Relaxed structures: La2FeCoO6

Films of La2FeCoO6 with (11-20) faces were cut to different thicknesses. Each has the bulk's composition, and bare surfaces. The in-plane lattice was held at the bulk's, and all atoms relaxed.

La2FeCoO6 (R-3), spin-polarized, relaxed in HSE06:
{"group": "R-3", "cell": {"a": 5.478, "c": 13.169}, "sites": [["Co", "3a", 0, 0, 0], ["Fe", "3b", 0, 0, 0.5], ["La", "6c", 0, 0, 0.249], ["O", "18f", 0.0074, 0.4458, 0.7488]]}

The (11-20) surface of La2FeCoO6 (R-3), 5.4 Å film, spin-polarized, relaxed in HSE06:
20
Lattice="5.4102 0.0054 0 -0.1447 7.6981 0 0 0 18.1994" pbc="T T F"
O 0.992 0 6.709
O 4.287 3.846 6.791
La 5.343 1.931 7.688
La 5.259 5.78 7.697
Fe 2.49 0.003 7.783
O 2.677 1.985 7.821
Co 2.755 3.853 7.786
O 2.612 5.715 7.766
O 4.127 7.698 8.546
O 1.061 3.863 8.698
O 1.427 7.687 9.502
O 3.771 3.857 9.654
O 5.366 1.872 10.379
Fe 0.143 3.849 10.416
O 5.286 5.841 10.434
Co 5.143 7.702 10.413
La 2.7 1.927 10.511
La 2.639 5.776 10.502
O 3.756 0.011 11.408
O 1.641 3.851 11.49

The (11-20) surface of La2FeCoO6 (R-3), 5.4 Å film, spin-polarized, relaxed in PBEsol:
20
Lattice="5.3665 0.0003 0 -0.1507 7.6409 0 0 0 18.1994" pbc="T T F"
O 1.017 0.009 6.801
O 4.289 3.819 6.768
La 5.295 1.948 7.749
Fe 2.516 0 7.778
O 2.661 1.893 7.831
Co 2.751 3.824 7.792
La 5.223 5.699 7.763
O 2.565 5.752 7.773
O 1.092 3.829 8.673
O 4.008 7.632 8.707
O 3.816 3.83 9.492
O 1.365 7.632 9.527
O 5.313 1.928 10.369
Fe 0.092 3.821 10.422
O -0.108 5.709 10.426
La 2.601 5.763 10.437
Co 5.073 7.638 10.408
La 2.679 1.873 10.45
O 3.686 0.002 11.431
O 1.591 3.812 11.399

The (11-20) surface of La2FeCoO6 (R-3), 5.4 Å film, spin-polarized, relaxed in r2SCAN:
20
Lattice="5.4213 0.0062 0 -0.1438 7.7131 0 0 0 18.1994" pbc="T T F"
O 1.012 0.003 6.726
O 4.309 3.859 6.778
La 5.362 1.945 7.696
La 5.285 5.784 7.709
Fe 2.517 0.004 7.774
O 2.677 1.958 7.808
Co 2.762 3.861 7.765
O 2.601 5.761 7.762
O 4.121 7.714 8.574
O 1.069 3.866 8.702
O 1.426 7.707 9.498
O 3.795 3.865 9.625
O 5.383 1.908 10.391
Fe 0.122 3.856 10.425
O -0.106 5.812 10.437
Co 5.154 7.718 10.435
La 2.698 1.921 10.503
La 2.631 5.795 10.49
O 3.751 0.007 11.422
O 1.627 3.856 11.474

The (11-20) surface of La2FeCoO6 (R-3), 8.2 Å film, spin-polarized, relaxed in HSE06:
30
Lattice="5.4102 0.0054 0 -0.1447 7.6981 0 0 0 20.9201" pbc="T T F"
O 0.866 0.016 6.739
O 4.247 3.817 6.728
O 2.575 5.749 7.598
La 5.275 1.913 7.747
Co 2.71 3.844 7.694
La 5.198 5.744 7.692
Fe 2.298 7.669 7.736
O 2.727 1.917 7.792
O 1.042 3.867 8.651
O 4.115 7.584 8.842
O 1.421 7.661 9.429
O 3.716 3.94 9.454
O 5.316 1.893 10.328
La 2.668 1.909 10.447
Co 0 0 10.46
Fe -0.072 3.849 10.46
La 2.598 5.794 10.473
O -0.051 5.811 10.592
O 3.844 0.042 11.491
O 1.549 3.764 11.466
O 1.15 0.119 12.078
O 4.224 3.837 12.269
O 2.538 5.787 13.128
Fe 2.967 0.034 13.185
La 0.068 1.96 13.228
Co 2.555 3.859 13.227
La -0.009 5.791 13.173
O 2.691 1.955 13.322
O 1.019 3.887 14.192
O 4.399 7.688 14.181

The (11-20) surface of La2FeCoO6 (R-3), 8.2 Å film, spin-polarized, relaxed in PBEsol:
30
Lattice="5.3665 0.0003 0 -0.1507 7.6409 0 0 0 20.9201" pbc="T T F"
O 1.001 0.015 6.798
O 4.33 3.806 6.779
O 2.578 5.743 7.698
O 2.705 1.886 7.816
La 5.317 1.929 7.782
Co 2.762 3.824 7.771
La 5.249 5.694 7.767
Fe 2.388 7.626 7.769
O 1.115 3.838 8.8
O 4.063 7.58 8.816
O 3.78 3.873 9.428
O 1.418 7.61 9.461
O 5.297 1.9 10.378
Co 0 0 10.46
La 2.643 1.898 10.456
Fe -0.075 3.82 10.46
O -0.081 5.742 10.542
La 2.573 5.743 10.464
O 3.798 0.031 11.459
O 1.436 3.768 11.492
O 1.153 0.061 12.104
O 4.101 3.803 12.12
Co 2.454 3.817 13.149
La -0.101 5.712 13.138
O 2.511 5.756 13.104
Fe 2.828 0.015 13.151
La -0.034 1.947 13.153
O 2.638 1.899 13.223
O 0.885 3.835 14.141
O 4.214 7.626 14.122

The (11-20) surface of La2FeCoO6 (R-3), 8.2 Å film, spin-polarized, relaxed in r2SCAN:
30
Lattice="5.4213 0.0062 0 -0.1438 7.7131 0 0 0 20.9201" pbc="T T F"
O 0.919 0.013 6.75
O 4.29 3.832 6.725
O 2.579 5.769 7.619
La 5.321 1.93 7.742
Co 2.732 3.852 7.676
La 5.247 5.753 7.708
Fe 2.347 7.69 7.74
O 2.724 1.919 7.775
O 1.067 3.867 8.689
O 4.112 7.625 8.81
O 3.745 3.937 9.442
O 1.43 7.685 9.43
O 5.336 1.906 10.355
Co 0 0 10.46
La 2.674 1.928 10.45
Fe -0.072 3.857 10.46
La 2.604 5.792 10.47
O -0.058 5.813 10.565
O 3.848 0.034 11.49
O 1.533 3.783 11.478
O 1.166 0.095 12.11
O 4.21 3.852 12.231
O 2.554 5.8 13.146
Fe 2.931 0.03 13.18
La 0.031 1.966 13.212
Co 2.546 3.867 13.244
La -0.043 5.789 13.179
O 2.698 1.951 13.301
O 0.987 3.888 14.195
O 4.358 7.707 14.171

The (11-20) surface of La2FeCoO6 (R-3), 10.9 Å film, spin-polarized, relaxed in HSE06:
40
Lattice="5.4102 0.0054 0 -0.1447 7.6981 0 0 0 23.6409" pbc="T T F"
O 0.871 0.012 6.736
O 4.273 3.806 6.721
O 2.571 5.735 7.554
La 5.292 1.909 7.741
Co 2.731 3.844 7.687
La 5.214 5.731 7.692
Fe 2.303 7.654 7.73
O 2.732 1.914 7.795
O 1.081 3.873 8.703
O 4.103 7.556 8.83
O 3.739 3.958 9.426
O 1.412 7.637 9.423
O 5.32 1.886 10.26
La 2.677 1.914 10.414
Co 5.239 7.7 10.443
Fe -0.05 3.838 10.469
La 2.606 5.781 10.471
O -0.044 5.802 10.61
O 3.801 0.072 11.51
O 1.573 3.702 11.597
O 1.059 0.15 12.044
O 4.242 3.785 12.131
O 2.532 5.747 13.031
Fe 2.683 0.014 13.172
La 5.366 1.943 13.227
Co 2.659 3.855 13.198
La 5.293 5.774 13.169
O 2.723 1.971 13.381
O 1.076 3.913 14.218
O 4.159 7.598 14.215
O 3.795 4 14.811
O 1.407 7.677 14.938
O 5.311 1.944 15.846
La 2.751 1.948 15.9
Fe 0.185 3.896 15.911
La 2.684 5.824 15.949
Co 5.312 0.013 15.954
O -0.083 5.815 16.087
O 3.77 0.051 16.919
O 1.761 3.84 16.905

The (11-20) surface of La2FeCoO6 (R-3), 10.9 Å film, spin-polarized, relaxed in PBEsol:
40
Lattice="5.3665 0.0003 0 -0.1507 7.6409 0 0 0 23.6409" pbc="T T F"
O 1.018 0.012 6.809
O 4.355 3.802 6.793
O 2.584 5.747 7.693
La -0.031 1.925 7.794
O 2.712 1.872 7.827
Co 2.779 3.823 7.774
La -0.1 5.69 7.792
Fe 2.397 7.618 7.777
O 1.167 3.84 8.837
O 4.059 7.57 8.821
O 3.803 3.884 9.416
O 1.422 7.594 9.471
O 5.316 1.892 10.342
La 2.669 1.901 10.44
Co 5.36 0.001 10.465
Fe -0.027 3.813 10.476
La 2.598 5.731 10.471
O -0.071 5.741 10.551
O 3.785 0.05 11.544
O 1.528 3.737 11.582
O 1.08 0.084 12.058
O 4.189 3.771 12.097
O 2.528 5.72 13.09
Fe 2.635 0.008 13.165
La 5.305 1.92 13.201
Co 2.615 3.82 13.176
La 5.226 5.731 13.17
O 2.658 1.928 13.299
O 1.035 3.868 14.169
O 4.021 7.578 14.225
O 3.764 3.892 14.82
O 1.29 7.622 14.804
La 2.639 1.896 15.847
O 5.262 1.949 15.814
La 2.557 5.771 15.849
Fe 0.06 3.844 15.864
O 5.24 5.715 15.948
Co 5.045 7.639 15.867
O 3.619 0.019 16.847
O 1.59 3.808 16.832

The (11-20) surface of La2FeCoO6 (R-3), 10.9 Å film, spin-polarized, relaxed in r2SCAN:
40
Lattice="5.4213 0.0062 0 -0.1438 7.7131 0 0 0 23.6409" pbc="T T F"
O 0.925 0.008 6.738
O 4.313 3.824 6.724
O 2.581 5.756 7.582
La 5.338 1.928 7.734
Co 2.748 3.854 7.673
La 5.261 5.746 7.713
Fe 2.35 7.678 7.726
O 2.72 1.921 7.773
O 1.102 3.879 8.745
O 4.102 7.609 8.792
O 3.757 3.95 9.427
O 1.422 7.656 9.413
O 5.35 1.899 10.284
La 2.682 1.927 10.418
Co 5.256 7.718 10.435
Fe -0.048 3.845 10.468
La 2.613 5.784 10.468
O -0.06 5.81 10.573
O 3.813 0.068 11.512
O 1.563 3.737 11.605
O 1.076 0.122 12.036
O 4.247 3.798 12.128
O 2.555 5.763 13.068
Fe 2.687 0.015 13.173
La 5.378 1.939 13.222
Co 2.66 3.861 13.206
La 5.303 5.795 13.173
O 2.71 1.967 13.357
O 1.073 3.916 14.228
O 4.159 7.629 14.213
O 3.815 3.97 14.848
O 1.393 7.694 14.896
La 2.722 1.938 15.907
O 5.34 1.945 15.867
Fe 0.144 3.895 15.914
La 2.655 5.833 15.928
Co 5.312 0.012 15.968
O -0.086 5.817 16.059
O 3.747 0.042 16.917
O 1.713 3.852 16.903
